Crystal record: PdHF6 (C2/m)

The starting structure is a calculated one from the Alexandria database (agm005809479).

How was it computed?
Structure relaxed by r2SCAN+D3(BJ) in the program VASP. Also run on that structure: SG4 (VASP). Relaxed separately: rev-vdW-DF2 (VASP).

Computing times, on virtual CPUs of a shared Intel Xeon server
Method | k-points | One run
r2SCAN+D3(BJ) (VASP) | 9×9×8 | not given
r2SCAN+D3(BJ) (GPAW) | 9×9×8 | 4.1 min on 8 CPUs
rev-vdW-DF2 (VASP) | 9×9×8 | not given
SG4 (VASP) | 9×9×8 | not given
r2SCAN (VASP) | 9×9×8 | not given
PBEsol+DMFT (w2dynamics) | 8×8×8 | not given
One run is the wall time to compute the 8-atom cell from scratch, at fixed geometry with those k-points, plus any analysis of its bands, orbitals and charges, which differs between methods. DMFT's k-points and times are for primitive cells, which can have fewer atoms, and one run covers its bands and all the iterations of its loop.

SG4 is a GGA for solids, built on the semiclassical atom's expansion to fourth order. The density of states is a broadened average over interpolated bands, and can be 20% or more from the value at the Fermi level itself. The k-mesh alone can make changes of about 3% in the density of states, so its trend here is hardly resolved. A review of the runs doubts the density of states, as the average over energy may be far from the value at the Fermi level itself, and can even change the other way.

Where are the atoms?
data_PdHF6
_symmetry_space_group_name_H-M 'C2/m'
_symmetry_Int_Tables_number 12
_cell_length_a 4.946
_cell_length_b 8.194
_cell_length_c 5.129
_cell_angle_alpha 90
_cell_angle_beta 117.59
_cell_angle_gamma 90
loop_
_atom_site_label
_atom_site_fract_x
_atom_site_fract_y
_atom_site_fract_z
H1 0 0.5 0.5
F1 0.4365 0 0.255
F2 0.0396 0.1603 0.7616
Pd1 0 0 0

What is known of its stability?
At 0 K, local-orbital optB88-vdW in the program SIESTA finds almost no stiffness against one strain.

What does the calculation predict?
Property | r2SCAN+D3(BJ) | rev-vdW-DF2 | SG4
Formation energy (eV/atom) | −1.232 | −1.185 | n/a
Volume per atom (Å³) | 11.51 | 11.97 | n/a
Density of states at E_F (states/eV per atom) | 0.66 | 0.79 | 0.75

It has no band gap in r2SCAN+D3(BJ), and the states at the Fermi level are mainly F p and Pd d. In GPAW, r2SCAN+D3(BJ) gives a volume per atom of 11.78 Å³. The hybrid HSE06+D3(BJ) in the program VASP has no result, as it failed a test of convergence. Dynamical mean-field theory (PBEsol+DMFT in w2dynamics; U = 5.2 eV and J = 0.7 eV on Pd d; a static U of 12 eV on F p) describes the paramagnet at 600 K. Such results depend on U and J, and some true Mott insulators stay metals. The paramagnet is a bad metal, in which d electrons of Pd scatter too strongly to form quasiparticles, so it has no mass enhancement. It has no large unscreened d moment.